Relaxed structures: Ru3IrNi2Al6

One point defect at a time was put into Ru3IrNi2Al6: Al vacancy (next to 6 Al, 2 Ir, 2 Ni and 4 Ru); Al-on-Ni antisite (site 2 of 2). The perfect cell has 24 atoms. Its lattice was held, and the atoms relaxed.

Ru3IrNi2Al6 (P4mm), relaxed in PBEsol (VASP):
{"group": "P4mm", "cell": {"a": 4.154, "c": 8.899}, "sites": [["Al", "2c", 0, 0.5, 0.0025], ["Al", "2c", 0, 0.5, 0.3351], ["Al", "2c", 0, 0.5, 0.6628], ["Ir", "1b", 0.5, 0.5, 0.8353], ["Ni", "1a", 0, 0, 0.1662], ["Ni", "1a", 0, 0, 0.8331], ["Ru", "1a", 0, 0, 0.5003], ["Ru", "1b", 0.5, 0.5, 0.1643], ["Ru", "1b", 0.5, 0.5, 0.5]]}

A neutral Al vacancy (next to 6 Al, 2 Ir, 2 Ni and 4 Ru) in Ru3IrNi2Al6 (P4mm), 24-atom cell, relaxed in PBEsol (VASP):
23
Lattice="-4.1541 4.1541 0 -4.1541 -4.1541 0 4.1541 0 8.8994" pbc="T T T"
Al -6.231 0 0.003
Al -2.077 0 0.003
Ru -2.065 -2.077 1.464
Ni -4.154 0.007 1.477
Ni 0 -0.007 1.477
Ru -2.09 2.077 1.464
Al -4.154 -2.077 2.936
Al -6.231 0 2.979
Al -2.077 0 2.979
Al -4.154 2.077 3.057
Ru -2.132 -2.077 4.472
Ru -4.154 -0.074 4.496
Ru 0 0.074 4.496
Ru -2.022 2.077 4.472
Al 0 -2.077 5.884
Al -2.077 0 5.937
Al 2.077 0 5.937
Ir -2.091 -2.077 7.418
Ni -4.154 -0.038 7.389
Ni 0 0.038 7.389
Ir -2.064 2.077 7.418
Al 0 -2.077 8.861
Al 0 2.077 8.888

A neutral Al-on-Ni antisite (site 2 of 2) in Ru3IrNi2Al6 (P4mm), 24-atom cell, relaxed in PBEsol (VASP):
{"group": "I4mm", "cell": {"a": 5.875, "c": 17.799}, "sites": [["Al", "2a", 0, 0, 0.0888], ["Al", "8c", 0.2359, 0.2359, 0.6709], ["Al", "8c", 0.2405, 0.2405, 0.4979], ["Al", "8c", 0.2459, 0.2459, 0.3312], ["Ir", "4b", 0, 0.5, 0.4171], ["Ni", "2a", 0, 0, 0.4124], ["Ni", "2a", 0, 0, 0.5832], ["Ni", "2a", 0, 0, 0.918], ["Ru", "2a", 0, 0, 0.2417], ["Ru", "2a", 0, 0, 0.7567], ["Ru", "4b", 0, 0.5, 0.0819], ["Ru", "4b", 0, 0.5, 0.2505]]}
